Relaxed structures: RbNa2AuO2

In RbNa2AuO2, one Na atom in 16 was replaced by Li, Ca or Pb. All runs used one cell of 48 atoms, in which the atoms and the lattice relaxed.

RbNa2AuO2 (Pnnm), relaxed in r2SCAN:
{"group": "Pnnm", "cell": {"a": 5.63, "b": 9.898, "c": 4.046}, "sites": [["Au", "2c", 0, 0.5, 0], ["Na", "4g", 0.0666, 0.7267, 0.5], ["O", "4g", 0.225, 0.6578, 0], ["Rb", "2a", 0, 0, 0]]}

RbNa2AuO2 (Pnnm), relaxed in PBEsol:
{"group": "Pnnm", "cell": {"a": 5.582, "b": 10.053, "c": 4.02}, "sites": [["Au", "2c", 0, 0.5, 0], ["Na", "4g", 0.0655, 0.7263, 0.5], ["O", "4g", 0.2263, 0.6543, 0], ["Rb", "2a", 0, 0, 0]]}

Li substituting for Na in RbNa2AuO2 (Pnnm), 1 in 16, relaxed in r2SCAN:
48
Lattice="-5.6064 0.0224 -8.0538 5.6064 -0.0224 -8.0538 0.0415 -9.8487 0" pbc="T T T"
Na -0.283 -7.134 -14.167
Na 0.377 -2.694 -14.09
Na 2.465 -7.639 -12.106
O -1.203 -6.539 -12.123
Au 0.005 -4.94 -12.087
O 1.244 -3.354 -12.071
Na -2.431 -2.218 -12.069
Rb 0.019 -0.011 -12.101
Au 2.848 -9.845 -10.071
O 1.555 -8.302 -10.089
Na -0.429 -7.236 -10.067
Rb 2.775 -4.992 -10.082
Na 0.343 -2.719 -10.061
O -1.537 -1.498 -10.077
O 4.087 -1.543 -10.064
Au -2.682 -9.725 -9.979
Rb -2.854 -5.04 -10.037
O -3.83 -8.072 -9.841
Rb -5.511 -9.792 -8.054
Li -2.985 -7.615 -8.054
Na 2.425 -7.625 -8.054
O -1.343 -6.553 -8.054
O 4.304 -6.453 -8.054
Au -0.058 -4.99 -8.054
Au 5.559 -4.885 -8.054
O 1.223 -3.435 -8.054
O -4.347 -3.314 -8.054
Na 3.191 -2.287 -8.054
Na -2.419 -2.224 -8.054
Rb 0.056 -0.044 -8.054
O -3.83 -8.072 -6.267
Au -2.682 -9.725 -6.128
Rb -2.854 -5.04 -6.071
Au 2.848 -9.845 -6.037
O 1.555 -8.302 -6.019
Na -0.429 -7.236 -6.041
Rb 2.775 -4.992 -6.025
Na 0.343 -2.719 -6.046
O -1.537 -1.498 -6.031
O 4.087 -1.543 -6.044
Na 2.465 -7.639 -4.001
O -1.203 -6.539 -3.985
Au 0.005 -4.94 -4.021
O 1.244 -3.354 -4.036
Na -2.431 -2.218 -4.039
Rb 0.019 -0.011 -4.006
Na 0.377 -2.694 -2.017
Na -0.283 -7.134 -1.941

Li substituting for Na in RbNa2AuO2 (Pnnm), 1 in 16, relaxed in PBEsol:
48
Lattice="-5.5591 0.0225 -8.0118 5.5591 -0.0225 -8.0118 0.0408 -9.9841 0" pbc="T T T"
Na -0.28 -7.229 -14.091
Na 0.376 -2.736 -14.02
O -1.204 -6.589 -12.059
Na 2.448 -7.746 -12.037
Au 0.003 -5.003 -12.022
O 1.238 -3.427 -12.005
Na -2.415 -2.247 -12.006
Rb 0.023 -0.024 -12.031
Au 2.83 -9.982 -10.017
O 1.535 -8.454 -10.036
Na -0.424 -7.337 -10.017
Rb -2.836 -5.13 -9.983
Rb 2.751 -5.054 -10.029
Na 0.324 -2.764 -10.005
O -1.523 -1.482 -10.024
O 4.068 -1.531 -10.01
Au -2.655 -9.848 -9.922
O -3.792 -8.201 -9.787
Rb -5.46 -9.915 -8.012
Li -2.95 -7.726 -8.012
Na 2.403 -7.729 -8.012
O -1.336 -6.617 -8.012
O 4.254 -6.509 -8.012
Au -0.058 -5.063 -8.012
Au 5.511 -4.957 -8.012
O 1.213 -3.514 -8.012
O -4.298 -3.403 -8.012
Na -2.405 -2.25 -8.012
Na 3.16 -2.312 -8.012
Rb 0.058 -0.041 -8.012
O -3.792 -8.201 -6.237
Au -2.655 -9.848 -6.102
Au 2.83 -9.982 -6.007
O 1.535 -8.454 -5.988
Na -0.424 -7.337 -6.006
Rb -2.836 -5.13 -6.041
Rb 2.751 -5.054 -5.995
Na 0.324 -2.764 -6.018
O -1.523 -1.482 -5.999
O 4.068 -1.531 -6.013
Na 2.448 -7.746 -3.987
O -1.204 -6.589 -3.965
Au 0.003 -5.003 -4.002
O 1.238 -3.427 -4.019
Na -2.415 -2.247 -4.017
Rb 0.023 -0.024 -3.993
Na 0.376 -2.736 -2.004
Na -0.28 -7.229 -1.933

Ca substituting for Na in RbNa2AuO2 (Pnnm), 1 in 16, spin-polarized, relaxed in r2SCAN:
48
Lattice="-5.6231 0.0016 -8.0803 5.6231 -0.0016 -8.0803 0.0032 -10.0215 0" pbc="T T T"
Na -0.412 -7.316 -14.099
Na 0.319 -2.786 -14.136
Na 2.453 -7.755 -12.158
Na -2.482 -2.213 -12.16
O -1.265 -6.573 -12.099
Au 0.014 -5.018 -12.121
O 1.268 -3.44 -12.116
Rb 0.015 -0.021 -12.121
Rb -2.749 -4.806 -10.167
Au 2.828 -9.997 -10.111
O 1.578 -8.412 -10.116
Na -0.347 -7.273 -10.103
Rb 2.816 -5.055 -10.088
Na 0.366 -2.759 -10.109
O -1.565 -1.607 -10.127
O 4.07 -1.566 -10.089
Au -2.786 -0.008 -10.072
O -4.06 -8.426 -10.04
Na 2.516 -7.809 -8.08
Ca -3.252 -7.701 -8.08
O -1.36 -6.579 -8.08
O 4.447 -6.649 -8.08
Au -5.539 -5.071 -8.08
Au -0.038 -5.031 -8.08
O 1.242 -3.489 -8.08
O -4.36 -3.434 -8.08
Na -2.471 -2.216 -8.08
Na 3.119 -2.244 -8.08
Rb 5.586 -0.14 -8.08
Rb 0.057 -0.048 -8.08
O -4.06 -8.426 -6.121
Na -0.347 -7.273 -6.057
Rb 2.816 -5.055 -6.072
Na 0.366 -2.759 -6.052
O 4.07 -1.566 -6.071
Au -2.786 -0.008 -6.088
Au 2.828 -9.997 -6.049
O 1.578 -8.412 -6.045
Rb -2.749 -4.806 -5.993
O -1.565 -1.607 -6.034
O -1.265 -6.573 -4.062
Na 2.453 -7.755 -4.002
Au 0.014 -5.018 -4.039
O 1.268 -3.44 -4.044
Na -2.482 -2.213 -4
Rb 0.015 -0.021 -4.039
Na -0.412 -7.316 -2.062
Na 0.319 -2.786 -2.025

Ca substituting for Na in RbNa2AuO2 (Pnnm), 1 in 16, spin-polarized, relaxed in PBEsol:
48
Lattice="-5.5841 0.0017 -8.0091 5.5841 -0.0017 -8.0091 0.0033 -10.199 0" pbc="T T T"
Na -0.402 -7.435 -13.973
Na 0.307 -2.845 -14.019
Na 2.447 -7.891 -12.051
O -1.265 -6.648 -11.994
Au 0.01 -5.099 -12.014
O 1.263 -3.531 -12.01
Na -2.469 -2.257 -12.048
Rb 0.022 -0.03 -12.016
Rb -2.743 -4.927 -10.079
Au -2.759 -10.191 -9.969
Au 2.812 -10.176 -10.022
O 1.56 -8.606 -10.03
Na -0.33 -7.397 -10.023
Rb 2.794 -5.137 -10.001
Na 0.344 -2.815 -10.016
O -1.547 -1.579 -10.029
O 4.054 -1.556 -9.998
O -4.027 -8.595 -9.934
Na 2.5 -7.941 -8.009
Ca -3.21 -7.835 -8.009
O -1.358 -6.677 -8.009
O 4.4 -6.728 -8.009
Au -5.5 -5.169 -8.009
Au -0.043 -5.133 -8.009
O -4.311 -3.551 -8.009
O 1.231 -3.596 -8.009
Na -2.457 -2.273 -8.009
Na 3.083 -2.287 -8.009
Rb 5.544 -0.127 -8.009
Rb 0.056 -0.029 -8.009
O -4.027 -8.595 -6.085
Au -2.759 -10.191 -6.049
Au 2.812 -10.176 -5.996
O 1.56 -8.606 -5.988
Na -0.33 -7.397 -5.995
Rb 2.794 -5.137 -6.018
Na 0.344 -2.815 -6.003
O -1.547 -1.579 -5.99
O 4.054 -1.556 -6.02
Rb -2.743 -4.927 -5.939
Na 2.447 -7.891 -3.967
O -1.265 -6.648 -4.024
Au 0.01 -5.099 -4.004
O 1.263 -3.531 -4.009
Na -2.469 -2.257 -3.97
Rb 0.022 -0.03 -4.002
Na -0.402 -7.435 -2.045
Na 0.307 -2.845 -2

Pb substituting for Na in RbNa2AuO2 (Pnnm), 1 in 16, spin-polarized, relaxed in r2SCAN:
48
Lattice="-5.6549 -0.0168 -8.0322 5.6549 0.0168 -8.0322 -0.0323 -10.1535 0" pbc="T T T"
Na -0.378 -7.34 -14.107
Na 0.315 -2.794 -14.015
Na 2.464 -7.864 -12.061
Na -2.532 -2.301 -12.087
Rb -0.09 -10.096 -12.019
O -1.269 -6.692 -12.039
Au 0.003 -5.126 -12.049
O 1.261 -3.553 -12.048
O -4.209 -8.713 -10.075
Na 0.346 -2.773 -10.087
O -1.602 -1.67 -10.067
O 4.077 -1.573 -10.053
Au -2.887 -0.134 -10.085
O 1.554 -8.565 -10.043
Na -0.284 -7.312 -10.027
Rb 2.834 -5.052 -10.044
Rb -2.794 -4.92 -10.036
Au 2.83 0.009 -10.049
Pb -3.161 -7.895 -8.032
Na 2.476 -7.866 -8.032
O -1.129 -6.555 -8.032
O 4.314 -6.55 -8.032
Au 5.603 -4.981 -8.032
Au 0.052 -4.93 -8.032
O -4.442 -3.436 -8.032
O 1.248 -3.33 -8.032
Na -2.505 -2.291 -8.032
Na 3.199 -2.281 -8.032
Rb 5.635 -0.186 -8.032
Rb 0.031 -0.103 -8.032
O -4.209 -8.713 -5.989
O 1.554 -8.565 -6.021
Na -0.284 -7.312 -6.037
Rb 2.834 -5.052 -6.021
Rb -2.794 -4.92 -6.028
Na 0.346 -2.773 -5.977
O -1.602 -1.67 -5.998
O 4.077 -1.573 -6.012
Au -2.887 -0.134 -5.979
Au 2.83 0.009 -6.015
Rb -0.09 -10.096 -4.045
Na 2.464 -7.864 -4.004
O -1.269 -6.692 -4.026
Au 0.003 -5.126 -4.015
O 1.261 -3.553 -4.017
Na -2.532 -2.301 -3.978
Na -0.378 -7.34 -1.958
Na 0.315 -2.794 -2.05

Pb substituting for Na in RbNa2AuO2 (Pnnm), 1 in 16, spin-polarized, relaxed in PBEsol:
48
Lattice="-5.6113 -0.0152 -7.9865 5.6113 0.0152 -7.9865 -0.029 -10.2604 0" pbc="T T T"
Na -0.377 -7.409 -14.026
Na 0.312 -2.831 -13.946
Rb -0.076 -10.213 -11.963
Na 2.453 -7.948 -11.992
O -1.266 -6.726 -11.972
Au 0 -5.17 -11.979
O 1.258 -3.611 -11.982
Na -2.511 -2.318 -12.004
O -4.18 -8.807 -10.005
O 1.538 -8.687 -9.992
Na -0.282 -7.401 -9.978
Rb 2.813 -5.098 -9.986
Rb -2.788 -5.018 -9.977
Na 0.339 -2.801 -10.027
O -1.571 -1.627 -10.001
O 4.052 -1.566 -9.994
Au -2.852 -0.105 -10.009
Au 2.808 0.005 -9.996
Pb -3.124 -7.999 -7.986
Na 2.456 -7.95 -7.986
O -1.126 -6.62 -7.986
O 4.269 -6.599 -7.986
Au 5.571 -5.057 -7.986
Au 0.046 -5.002 -7.986
O -4.381 -3.529 -7.986
O 1.24 -3.412 -7.986
Na -2.477 -2.322 -7.986
Na 3.157 -2.301 -7.986
Rb 5.579 -0.165 -7.986
Rb 0.032 -0.081 -7.986
O -4.18 -8.807 -5.968
O 1.538 -8.687 -5.981
Na -0.282 -7.401 -5.995
Rb 2.813 -5.098 -5.987
Rb -2.788 -5.018 -5.996
O -1.571 -1.627 -5.972
O 4.052 -1.566 -5.979
Au -2.852 -0.105 -5.964
Au 2.808 0.005 -5.977
Na 0.339 -2.801 -5.946
Rb -0.076 -10.213 -4.009
Na 2.453 -7.948 -3.981
O -1.266 -6.726 -4.001
Au 0 -5.17 -3.994
O 1.258 -3.611 -3.991
Na -2.511 -2.318 -3.969
Na 0.312 -2.831 -2.027
Na -0.377 -7.409 -1.947
